Hexagonal HfMn6Sn4Ge2 from first principles

This crystal was built from ScMn6Sn4Ge2 (P6/mmm) by replacing Sc by Hf.

GPAW relaxed the cell in PBE, with GPAW's PBE PAW data sets, plane waves to 550 eV, Gaussian smearing of 0.1 eV. That geometry also served for SCAN (VASP). A copy was also relaxed with the machine-learned potential PET-OMat-S.

Computing times, on virtual CPUs of a shared server
Method | k-points | One run
PBE (GPAW) | 8×8×4 | 4.5 min on 8 CPUs
SCAN (VASP) | 8×8×4 | not given
PET-OMat-S | n/a | under 1 s on 1 CPU
One run is the wall time to compute the 13-atom cell from scratch, at fixed geometry with those k-points, plus any analysis of its bands, orbitals and charges, which differs between methods.

The density of states is a broadened average over interpolated bands, and can be 20% or more from the value at the Fermi level itself. The formation energy's elemental references include antiferromagnetic fcc Mn. Bulk HfMn6Sn4Ge2 was computed with parallel spins. At its relaxed geometry under PBE, one antiparallel start ends about 170 meV per magnetic atom higher, and no other order was tried.

{"space_group": "P6/mmm (No. 191)", "abc_angstrom": [5.282, 5.282, 8.657], "angles": [90, 90, 120], "sites": [["Hf", "1a", 0, 0, 0], ["Mn", "6i", 0, 0.5, 0.2316], ["Ge", "2c", 0.3333, 0.6667, 0], ["Sn", "2d", 0.3333, 0.6667, 0.5], ["Sn", "2e", 0, 0, 0.3302]]}

Property | PBE | PET-OMat-S | SCAN
Formation energy (eV/atom) | −0.167 | −0.189 | n/a
Spin moment per atom (μB) | 0.95 | n/a | 1.09
Volume per atom (Å³) | 16.09 | 16.14 | n/a
Bulk modulus (GPa) | n/a | 100 | n/a
Density of states within 0.4 eV of E_F (states/eV per atom) | 0.53 | n/a | 0.46

It has no band gap in PBE, and the states at the Fermi level are mainly Mn d.

At 0 K, PET-OMat-S finds no imaginary vibration in a supercell of 52 atoms.